Relaxed structures: Sb2SeTe2

In a sheet of Sb2SeTe2, one Se atom in 4 (6-fold site) was replaced by N, P or As. All runs used one cell of 20 atoms, in which the atoms and the in-plane lattice relaxed.

A sheet of Sb2SeTe2, relaxed in LDA (VASP):
20
Lattice="-4.1317 7.1439 0 -4.1317 -7.1439 0 0 0 20.2336" pbc="T T F"
Te -4.132 -2.384 6.493
Te -4.132 4.76 6.493
Te -6.198 1.215 6.655
Te -2.066 1.215 6.655
Sb -6.198 -1.239 8.261
Sb -2.066 -1.239 8.261
Sb -4.132 -4.699 8.381
Sb -4.132 2.445 8.381
Te -4.132 0 10.212
Te 0 0 10.212
Se -6.198 3.57 10.199
Se -2.066 3.57 10.199
Sb -4.132 -2.484 12.058
Sb -6.198 1.272 12.121
Sb -2.066 1.272 12.121
Sb -4.132 4.66 12.058
Se -4.132 -4.748 13.627
Se -4.132 2.396 13.627
Te -6.198 -1.219 13.747
Te -2.066 -1.219 13.747

N substituting for Se (6-fold site) in a sheet of Sb2SeTe2, 1 in 4, relaxed in LDA (VASP):
20
Lattice="-4.0352 7.2228 0 -4.0352 -7.2228 0 0 0 20.2336" pbc="T T F"
Te -3.973 -2.525 6.55
Te -4.098 4.698 6.55
Te -6.053 1.219 6.744
Te -2.018 1.713 6.736
Sb -2.018 -0.829 7.848
Sb -6.053 -1.292 8.224
Sb -3.74 -4.675 8.758
Sb -4.33 2.547 8.758
Te -3.943 -0.105 10.147
Te -0.092 -0.105 10.147
N -6.053 2.911 10.067
Se -6.053 -3.596 10.336
Sb -6.053 1.461 11.624
Sb -4.018 -2.539 12.12
Sb -4.052 4.683 12.12
Sb -2.018 1.291 12.185
Se -3.946 -4.832 13.566
Te -6.053 -1.256 13.601
Se -4.124 2.391 13.566
Te -2.018 -1.16 13.858

P substituting for Se (6-fold site) in a sheet of Sb2SeTe2, 1 in 4, relaxed in LDA (VASP):
20
Lattice="-4.0993 7.1073 0 -4.0993 -7.1073 0 0 0 20.2336" pbc="T T F"
Te -4.071 -2.371 6.529
Te -4.128 4.737 6.529
Te -6.149 1.22 6.655
Te -2.05 1.196 6.736
Sb -6.149 -1.226 8.255
Sb -4.048 -4.651 8.427
Sb -2.05 -1.296 8.391
Sb -4.151 2.456 8.427
Te -4.097 -7.096 10.212
Te -4.101 0.011 10.212
P -6.149 3.539 10.206
Se -2.05 3.547 10.199
Sb -4.035 -2.495 11.943
Sb -4.163 4.613 11.943
Sb -6.149 1.31 12.082
Sb -2.05 1.27 12.157
Se -4.086 -4.69 13.607
Se -4.112 2.417 13.607
Te -6.149 -1.241 13.665
Te -2.05 -1.249 13.724

As substituting for Se (6-fold site) in a sheet of Sb2SeTe2, 1 in 4, relaxed in LDA (VASP):
20
Lattice="-4.1104 7.122 0 -4.1104 -7.122 0 0 0 20.2336" pbc="T T F"
Te -4.09 -2.369 6.522
Te -4.13 4.753 6.522
Te -6.166 1.208 6.645
Te -2.055 1.193 6.675
Sb -6.166 -1.232 8.267
Sb -4.082 -4.677 8.386
Sb -2.055 -1.279 8.363
Sb -4.138 2.445 8.386
Te -4.107 -7.109 10.214
Te -4.114 0.013 10.214
As -6.166 3.542 10.195
Se -2.055 3.556 10.2
Sb -4.07 -2.485 11.983
Sb -4.151 4.637 11.983
Sb -6.166 1.294 12.116
Sb -2.055 1.277 12.148
Se -4.108 -4.706 13.617
Se -4.113 2.416 13.617
Te -6.166 -1.242 13.72
Te -2.055 -1.236 13.733
